Trigonal InGa5Bi6 from first principles

InGa5Bi6 was modelled from InGa5Sb6 (P3m1; itself made from GaSb by substitution) by replacing Sb by Bi.

Our DFT code relaxed the cell in r2SCAN, with our DFT code's soft PAW datasets, plane waves to 500 eV, Gaussian smearing of 0.02 eV. A copy was also relaxed with PBEsol (our DFT code) and r2SCAN+D3(BJ)+SOC (our DFT code).

Computing times, on virtual CPUs of a shared AMD EPYC server
Method | k-points | One run
r2SCAN (our DFT code) | 7×7×1 | 47 s on 1 CPU
PBEsol (our DFT code) | 7×7×1 | 38 s on 1 CPU
TASK (VASP) | 7×7×1 | not given
r2SCAN+D3(BJ)+SOC (our DFT code) | 7×7×1 | 74 s on 2 CPUs
HSE06 (our DFT code) | 4×4×1 | 61 s on 2 CPUs
One run is the wall time to compute the 12-atom cell from scratch, at fixed geometry with those k-points, plus any analysis of its bands, orbitals and charges, which differs between methods. Semilocal runs correct the energies, forces and stresses of HSE06 (our DFT code) for a coarse k-mesh, and a single run's time leaves them out.

data_InGa5Bi6
_symmetry_space_group_name_H-M 'P3m1'
_symmetry_Int_Tables_number 156
_cell_length_a 4.551
_cell_length_b 4.551
_cell_length_c 22.172
_cell_angle_alpha 90
_cell_angle_beta 90
_cell_angle_gamma 120
loop_
_atom_site_label
_atom_site_fract_x
_atom_site_fract_y
_atom_site_fract_z
Ga1 0 0 0.0066
Ga2 0.3333 0.6667 0.1703
Ga3 0.6667 0.3333 0.3338
Ga4 0 0 0.4975
Ga5 0.3333 0.6667 0.661
In1 0.6667 0.3333 0.8318
Bi1 0.3333 0.6667 0.0461
Bi2 0.6667 0.3333 0.2096
Bi3 0 0 0.3733
Bi4 0.3333 0.6667 0.5369
Bi5 0.6667 0.3333 0.7004
Bi6 0 0 0.8828

Property | Method and value
Formation energy (eV/atom) | r2SCAN gives −0.021, PBEsol gives 0.064, r2SCAN+D3(BJ)+SOC gives 0.021
Volume per atom (Å³) | r2SCAN gives 33.14, PBEsol gives 32.81, r2SCAN+D3(BJ)+SOC gives 32.99
Bulk modulus (GPa) | PBEsol gives 40
Shear modulus (GPa) | PBEsol gives 16
Debye temperature from elasticity (K) | PBEsol gives 154
Highest TO phonon at Γ (cm⁻¹) | r2SCAN gives 186, PBEsol gives 175

It has no band gap in r2SCAN. It has none in HSE06 either. The hybrid revPBE0 in our DFT code has no result, as its electronic state failed the program's own checks.

At 0 K, r2SCAN finds no imaginary vibration at the zone centre.